K2HgSnSSe3 (Cm)

This crystal was derived from Ag2HgSnSSe3 (Cm) by replacing Ag by K.

Our DFT code relaxed the cell in PBEsol, with our DFT code's soft PAW datasets, plane waves to 420 eV, Gaussian smearing of 0.02 eV. That geometry also served for the hybrid HSE06 (VASP). A copy was also relaxed with the machine-learned potential PET-OMAD-S.

Computing times, on virtual CPUs of a shared AMD EPYC server
Method | k-points | One run
PBEsol (our DFT code) | 5×5×4 | 64 s on 1 CPU
r2SCAN (our DFT code) | 5×5×4 | 58 s on 1 CPU
v2-sregTM (VASP) | 5×5×4 | not given
r2SCANh (VASP) | 3×3×2 | not given
HSE06 (VASP) | 3×3×2 | not given
PET-OMAD-S | n/a | under 1 s on 1 CPU
One run is the wall time to compute the 8-atom cell from scratch, at fixed geometry with those k-points, plus any analysis of its bands, orbitals and charges, which differs between methods.

An atom moved by 0.8 Å as the cell relaxed, so its bonds may not be those that it was built with. The cell's proportions changed by 45% as it relaxed. Spin-orbit coupling is left out of the properties listed below, though the crystal holds Hg. The formation energy's elemental references include the S8 molecule.

Property | PBEsol | HSE06 | PET-OMAD-S
Band gap (eV) | 0.46 | 1.49 | n/a
Formation energy (eV/atom) | −0.676 | n/a | −0.678
Volume per atom (Å³) | 30.26 | n/a | 30.22
Harmonic-mean electron mass (m_e) | 0.182 | n/a | n/a
Highest TO phonon at Γ (cm⁻¹) | 300 | n/a | 302

In PBEsol the gap is indirect; the valence edge is mainly Se p.

At 0 K, PBEsol finds almost no stiffness against one strain.

The crystal is monoclinic (Cm). Its primitive cell in JSON:
{"lattice_angstrom": [[3.9801, -4.1992, 0.614], [3.9801, 4.1992, 0.614], [-3.0579, 0.0, 6.7711]], "species": ["S", "Se", "Se", "Se", "K", "K", "Sn", "Hg"], "fractional": [[0.2042, 0.2042, 0.257], [0.7273, 0.7273, 0.2472], [0.8391, 0.321, 0.6883], [0.321, 0.8391, 0.6883], [0.661, 0.1729, 0.0413], [0.1729, 0.661, 0.0413], [0.0282, 0.0282, 0.478], [0.5152, 0.5152, 0.4804]]}